Trigonal ReWZr2S8 from first principles

ReWZr2S8 was modelled from TaWV2S8 (P3m1; itself made from WS2 by substitution) by replacing V by Zr, then replacing Ta by Re.

How was it computed?
The geometry is from r2SCAN+D3(BJ) (our DFT code, 500 eV cutoff) under symmetry constraints. Values from the hybrid HSE06+D3(BJ) (our DFT code) and rVV10 (our DFT code) follow a separate relaxation.

Computing times, on virtual CPUs of a shared AMD EPYC server
Method | k-points | One run
r2SCAN+D3(BJ) (our DFT code) | 12×12×2 | 1.8 min on 1 CPU
r2SCAN+D3(BJ) (VASP) | 12×12×2 | not given
rVV10 (our DFT code) | 12×12×2 | 65 s on 1 CPU
r2SCAN-L (VASP) | 12×12×2 | not given
MS2 (VASP) | 12×12×2 | not given
HSE06+D3(BJ) (our DFT code) | 11×11×2 | 73 s on 8 CPUs
One run is the wall time to compute the 12-atom cell from scratch, at fixed geometry with those k-points, plus any analysis of its bands, orbitals and charges, which differs between methods.

A machine-learned potential finds that this structure, once disturbed, distorts and gains at least 6 meV per atom. The formation energy's elemental references include the S8 molecule. HSE06+D3(BJ) (our DFT code): In tests on layered crystals, this functional made a layer's own lattice about 1% too small, and put the layers about 3% too close. HSE06+D3(BJ) tends to make a metal's bands too wide and its moments too large, so a GGA is often nearer to measurement. The density of states is a broadened average over interpolated bands, and can be 20% or more from the value at the Fermi level itself.

Where are the atoms?
The crystal is trigonal (P3m1). Its primitive cell in fractional coordinates:
a, b, c = 3.377, 3.377, 24.4 Å; α, β, γ = 90°, 90°, 120°
S 0.3333 0.6667 0.3068
S 0.6667 0.3333 0.0593
S 0.3333 0.6667 0.4391
S 0.6667 0.3333 0.182
S 0.3333 0.6667 0.8184
S 0.6667 0.3333 0.564
S 0.3333 0.6667 0.9344
S 0.6667 0.3333 0.6963
Zr 0.6667 0.3333 0.3731
Zr 0.3333 0.6667 0.6296
Re 0.6667 0.3333 0.8765
W 0.3333 0.6667 0.1206

What does the calculation predict?
Method | Formation energy (eV/atom) | Volume per atom (Å³) | Density of states within 0.4 eV of E_F (states/eV per atom)
r2SCAN+D3(BJ) | −1.113 | 20.08 | 0.35
HSE06+D3(BJ) | −1.101 | 18.87 | 0.25
rVV10 | −1.004 | 20.64 | 0.39

It has no band gap in r2SCAN+D3(BJ), and the states at the Fermi level are mainly Zr d and Re d. It has none in HSE06+D3(BJ) either.